Relaxed structures: NbVSi

In NbVSi, every Nb atom was replaced by Zr, Mo or Hf. Each began in the structure of NbVSi, and the atoms and the lattice relaxed within its symmetry.

NbVSi (P4/nmm), relaxed in PBEsol (our DFT code):
{"group": "P4/nmm", "origin": 2, "cell": {"a": 3.52, "c": 6.981}, "sites": [["Nb", "2c", 0.25, 0.25, 0.6394], ["Si", "2c", 0.25, 0.25, 0.2579], ["V", "2a", 0.25, 0.75, 0]]}

NbVSi (P4/nmm), relaxed in OFR2 (VASP):
{"group": "P4/nmm", "origin": 2, "cell": {"a": 3.529, "c": 6.984}, "sites": [["Nb", "2c", 0.25, 0.25, 0.6391], ["Si", "2c", 0.25, 0.25, 0.2578], ["V", "2a", 0.25, 0.75, 0]]}

NbVSi (P4/nmm), relaxed in SCAN (VASP):
{"group": "P4/nmm", "origin": 2, "cell": {"a": 3.542, "c": 7.014}, "sites": [["Nb", "2c", 0.25, 0.25, 0.6385], ["Si", "2c", 0.25, 0.25, 0.2564], ["V", "2a", 0.25, 0.75, 0]]}

ZrVSi (P4/nmm), relaxed in r2SCAN (our DFT code):
{"group": "P4/nmm", "origin": 2, "cell": {"a": 3.679, "c": 7.232}, "sites": [["Si", "2c", 0.25, 0.25, 0.2438], ["V", "2a", 0.25, 0.75, 0], ["Zr", "2c", 0.25, 0.25, 0.641]]}

ZrVSi (P4/nmm), relaxed in PBEsol (our DFT code):
{"group": "P4/nmm", "origin": 2, "cell": {"a": 3.649, "c": 7.18}, "sites": [["Si", "2c", 0.25, 0.25, 0.2456], ["V", "2a", 0.25, 0.75, 0], ["Zr", "2c", 0.25, 0.25, 0.6408]]}

ZrVSi (P4/nmm), relaxed in OFR2 (VASP):
{"group": "P4/nmm", "origin": 2, "cell": {"a": 3.662, "c": 7.195}, "sites": [["Si", "2c", 0.25, 0.25, 0.2447], ["V", "2a", 0.25, 0.75, 0], ["Zr", "2c", 0.25, 0.25, 0.6407]]}

ZrVSi (P4/nmm), relaxed in SCAN (VASP):
{"group": "P4/nmm", "origin": 2, "cell": {"a": 3.675, "c": 7.219}, "sites": [["Si", "2c", 0.25, 0.25, 0.244], ["V", "2a", 0.25, 0.75, 0], ["Zr", "2c", 0.25, 0.25, 0.6409]]}

MoVSi (P4/nmm), unstable to distortion according to a learned potential, relaxed in PBEsol (our DFT code):
{"group": "P4/nmm", "origin": 2, "cell": {"a": 3.46, "c": 6.814}, "sites": [["Mo", "2c", 0.25, 0.25, 0.6506], ["Si", "2c", 0.25, 0.25, 0.2677], ["V", "2a", 0.25, 0.75, 0]]}

MoVSi (P4/nmm), unstable to distortion according to a learned potential, relaxed in OFR2 (VASP):
{"group": "P4/nmm", "origin": 2, "cell": {"a": 3.47, "c": 6.817}, "sites": [["Mo", "2c", 0.25, 0.25, 0.6506], ["Si", "2c", 0.25, 0.25, 0.2675], ["V", "2a", 0.25, 0.75, 0]]}

MoVSi (P4/nmm), unstable to distortion according to a learned potential, relaxed in SCAN (VASP):
{"group": "P4/nmm", "origin": 2, "cell": {"a": 3.471, "c": 6.831}, "sites": [["Mo", "2c", 0.25, 0.25, 0.65], ["Si", "2c", 0.25, 0.25, 0.2673], ["V", "2a", 0.25, 0.75, 0]]}

HfVSi (P4/nmm), relaxed in OFR2 (VASP):
{"group": "P4/nmm", "origin": 2, "cell": {"a": 3.629, "c": 7.113}, "sites": [["Hf", "2c", 0.25, 0.25, 0.6391], ["Si", "2c", 0.25, 0.25, 0.2475], ["V", "2a", 0.25, 0.75, 0]]}

HfVSi (P4/nmm), relaxed in SCAN (VASP):
{"group": "P4/nmm", "origin": 2, "cell": {"a": 3.637, "c": 7.131}, "sites": [["Hf", "2c", 0.25, 0.25, 0.6394], ["Si", "2c", 0.25, 0.25, 0.2483], ["V", "2a", 0.25, 0.75, 0]]}

ZrVSi (P4/nmm), held on the lattice of NbVSi, relaxed in r2SCAN (our DFT code):
{"group": "P4/nmm", "origin": 2, "cell": {"a": 3.542, "c": 7.017}, "sites": [["Si", "2c", 0.25, 0.25, 0.2468], ["V", "2a", 0.25, 0.75, 0], ["Zr", "2c", 0.25, 0.25, 0.6391]]}

ZrVSi (P4/nmm), held on the lattice of NbVSi, relaxed in PBEsol (our DFT code):
{"group": "P4/nmm", "origin": 2, "cell": {"a": 3.52, "c": 6.981}, "sites": [["Si", "2c", 0.25, 0.25, 0.2481], ["V", "2a", 0.25, 0.75, 0], ["Zr", "2c", 0.25, 0.25, 0.639]]}

ZrVSi (P4/nmm), held on the lattice of NbVSi, relaxed in OFR2 (VASP):
{"group": "P4/nmm", "origin": 2, "cell": {"a": 3.529, "c": 6.984}, "sites": [["Si", "2c", 0.25, 0.25, 0.2475], ["V", "2a", 0.25, 0.75, 0], ["Zr", "2c", 0.25, 0.25, 0.639]]}

ZrVSi (P4/nmm), held on the lattice of NbVSi, relaxed in SCAN (VASP):
{"group": "P4/nmm", "origin": 2, "cell": {"a": 3.542, "c": 7.014}, "sites": [["Si", "2c", 0.25, 0.25, 0.2469], ["V", "2a", 0.25, 0.75, 0], ["Zr", "2c", 0.25, 0.25, 0.6392]]}
